Relaxed structures: Ta3Mo4Cr

In Ta3Mo4Cr, one Cr atom in 4 was replaced by Fe or Co. All runs used one cell of 32 atoms, in which the atoms and the lattice relaxed.

Ta3Mo4Cr (P4/mmm), relaxed in PBEsol:
{"group": "P4/mmm", "cell": {"a": 3.148, "c": 12.603}, "sites": [["Cr", "1b", 0, 0, 0.5], ["Mo", "2h", 0.5, 0.5, 0.129], ["Mo", "2h", 0.5, 0.5, 0.3854], ["Ta", "1a", 0, 0, 0], ["Ta", "2g", 0, 0, 0.2558]]}

Ta3Mo4Cr (P4/mmm), relaxed in r2SCAN+rVV10:
{"group": "P4/mmm", "cell": {"a": 3.16, "c": 12.647}, "sites": [["Cr", "1b", 0, 0, 0.5], ["Mo", "2h", 0.5, 0.5, 0.129], ["Mo", "2h", 0.5, 0.5, 0.3857], ["Ta", "1a", 0, 0, 0], ["Ta", "2g", 0, 0, 0.2554]]}

Fe substituting for Cr in Ta3Mo4Cr (P4/mmm), 1 in 4, spin-polarized, relaxed in r2SCAN:
{"group": "I4/mmm", "cell": {"a": 6.348, "c": 25.303}, "sites": [["Cr", "2b", 0, 0, 0.5], ["Cr", "4c", 0, 0.5, 0], ["Fe", "2a", 0, 0, 0], ["Mo", "16m", 0.2485, 0.2485, 0.443], ["Mo", "16m", 0.25, 0.25, 0.3146], ["Ta", "4d", 0, 0.5, 0.25], ["Ta", "4e", 0, 0, 0.1215], ["Ta", "4e", 0, 0, 0.2495], ["Ta", "4e", 0, 0, 0.3769], ["Ta", "8g", 0, 0.5, 0.1221]]}

Fe substituting for Cr in Ta3Mo4Cr (P4/mmm), 1 in 4, spin-polarized, relaxed in PBEsol:
{"group": "I4/mmm", "cell": {"a": 6.301, "c": 25.153}, "sites": [["Cr", "2b", 0, 0, 0.5], ["Cr", "4c", 0, 0.5, 0], ["Fe", "2a", 0, 0, 0], ["Mo", "16m", 0.2488, 0.2488, 0.4429], ["Mo", "16m", 0.25, 0.25, 0.3147], ["Ta", "4d", 0, 0.5, 0.25], ["Ta", "4e", 0, 0, 0.1213], ["Ta", "4e", 0, 0, 0.2495], ["Ta", "4e", 0, 0, 0.3771], ["Ta", "8g", 0, 0.5, 0.1218]]}

Fe substituting for Cr in Ta3Mo4Cr (P4/mmm), 1 in 4, spin-polarized, relaxed in r2SCAN+rVV10:
{"group": "I4/mmm", "cell": {"a": 6.331, "c": 25.236}, "sites": [["Cr", "2b", 0, 0, 0.5], ["Cr", "4c", 0, 0.5, 0], ["Fe", "2a", 0, 0, 0], ["Mo", "16m", 0.2486, 0.2486, 0.443], ["Mo", "16m", 0.25, 0.25, 0.3146], ["Ta", "4d", 0, 0.5, 0.25], ["Ta", "4e", 0, 0, 0.1215], ["Ta", "4e", 0, 0, 0.2495], ["Ta", "4e", 0, 0, 0.377], ["Ta", "8g", 0, 0.5, 0.122]]}

Co substituting for Cr in Ta3Mo4Cr (P4/mmm), 1 in 4, spin-polarized, relaxed in r2SCAN:
{"group": "I4/mmm", "cell": {"a": 6.347, "c": 25.298}, "sites": [["Co", "2a", 0, 0, 0], ["Cr", "2b", 0, 0, 0.5], ["Cr", "4c", 0, 0.5, 0], ["Mo", "16m", 0.2485, 0.2485, 0.4432], ["Mo", "16m", 0.25, 0.25, 0.3147], ["Ta", "4d", 0, 0.5, 0.25], ["Ta", "4e", 0, 0, 0.1212], ["Ta", "4e", 0, 0, 0.2493], ["Ta", "4e", 0, 0, 0.3767], ["Ta", "8g", 0, 0.5, 0.122]]}

Co substituting for Cr in Ta3Mo4Cr (P4/mmm), 1 in 4, spin-polarized, relaxed in PBEsol:
{"group": "I4/mmm", "cell": {"a": 6.302, "c": 25.135}, "sites": [["Co", "2a", 0, 0, 0], ["Cr", "2b", 0, 0, 0.5], ["Cr", "4c", 0, 0.5, 0], ["Mo", "16m", 0.2484, 0.2484, 0.4431], ["Mo", "16m", 0.2499, 0.2499, 0.3148], ["Ta", "4d", 0, 0.5, 0.25], ["Ta", "4e", 0, 0, 0.1209], ["Ta", "4e", 0, 0, 0.2493], ["Ta", "4e", 0, 0, 0.3769], ["Ta", "8g", 0, 0.5, 0.1218]]}

Co substituting for Cr in Ta3Mo4Cr (P4/mmm), 1 in 4, spin-polarized, relaxed in r2SCAN+rVV10:
{"group": "I4/mmm", "cell": {"a": 6.33, "c": 25.234}, "sites": [["Co", "2a", 0, 0, 0], ["Cr", "2b", 0, 0, 0.5], ["Cr", "4c", 0, 0.5, 0], ["Mo", "16m", 0.2485, 0.2485, 0.4432], ["Mo", "16m", 0.25, 0.25, 0.3147], ["Ta", "4d", 0, 0.5, 0.25], ["Ta", "4e", 0, 0, 0.1212], ["Ta", "4e", 0, 0, 0.2493], ["Ta", "4e", 0, 0, 0.3767], ["Ta", "8g", 0, 0.5, 0.122]]}
